Crystal record: In2As2AlP5 (R3m)

In2As2AlP5 was modelled from In2Ga2AlP5 (R3m; itself made from GaP by substitution) by replacing Ga by As.

How was it computed?
The geometry is from PBEsol (VASP, 520 eV cutoff) under symmetry constraints. Values from the machine-learned potential PET-OMat-S follow a separate relaxation.

Computing times, on virtual CPUs of a shared server
Method | k-points | One run
PBEsol (VASP) | 9×9×2 | 3.6 min on 2 CPUs
PET-OMat-S | n/a | under 1 s on 1 CPU
One run is the wall time to compute the 10-atom cell from scratch, at fixed geometry with those k-points, plus any analysis of its bands, orbitals and charges, which differs between methods.

The density of states is a broadened average over interpolated bands, and can be 20% or more from the value at the Fermi level itself. The formation energy's elemental references include orthorhombic P.

Where are the atoms?
The crystal is trigonal, R3m (No. 160, hexagonal axes), with a = 4.251 Å, c = 43.572 Å. Its sites are Al 3a (0, 0, 0.6033); P 3a (0, 0, 0.0473), 3a (0, 0, 0.4562), 3a (0, 0, 0.8470), 3a (0, 0, 0.2563), 3a (0, 0, 0.6577); As 3a (0, 0, 0.9937), 3a (0, 0, 0.7934); In 3a (0, 0, 0.3975), 3a (0, 0, 0.1977).

What is known of its stability?
At 0 K, PET-OMat-S finds no imaginary vibration in a supercell of 40 atoms.

What does the calculation predict?
Formation energy (eV/atom): PBEsol gives −0.021, PET-OMat-S gives −0.041
Volume per atom (Å³): PBEsol gives 22.73, PET-OMat-S gives 23.79
Bulk modulus (GPa): PET-OMat-S gives 55
Density of states at E_F (states/eV per atom): PBEsol gives 0.14

It has no band gap in PBEsol.